Relaxed structures: Co2B

Biaxial strain was applied to Co2B in the (001) plane. Positive strain is tensile. The atoms and the rest of the lattice relaxed, so that the only stress is the imposed one.

Co2B (I4/mcm), spin-polarized, relaxed in LDA (VASP):
{"group": "I4/mcm", "cell": {"a": 4.87, "c": 4.112}, "sites": [["B", "4a", 0, 0, 0.25], ["Co", "8h", 0.1652, 0.3348, 0.5]]}

Co2B (I4/mcm), +1% biaxial strain in the (001) plane, spin-polarized, relaxed in LDA (VASP):
{"group": "I4/mcm", "cell": {"a": 4.919, "c": 4.068}, "sites": [["B", "4a", 0, 0, 0.25], ["Co", "8h", 0.1642, 0.3358, 0.5]]}

Co2B (I4/mcm), +2% biaxial strain in the (001) plane, spin-polarized, relaxed in LDA (VASP):
{"group": "I4/mcm", "cell": {"a": 4.967, "c": 4.027}, "sites": [["B", "4a", 0, 0, 0.25], ["Co", "8h", 0.1633, 0.3367, 0]]}

Co2B (I4/mcm), +3% biaxial strain in the (001) plane, spin-polarized, relaxed in LDA (VASP):
{"group": "I4/mcm", "cell": {"a": 5.016, "c": 3.986}, "sites": [["B", "4a", 0, 0, 0.25], ["Co", "8h", 0.1624, 0.3376, 0]]}

Co2B (I4/mcm), +3% biaxial strain in the (001) plane, other dimensions held, spin-polarized, relaxed in LDA (VASP):
{"group": "I4/mcm", "cell": {"a": 5.016, "c": 4.112}, "sites": [["B", "4a", 0, 0, 0.25], ["Co", "8h", 0.1647, 0.3353, 0.5]]}
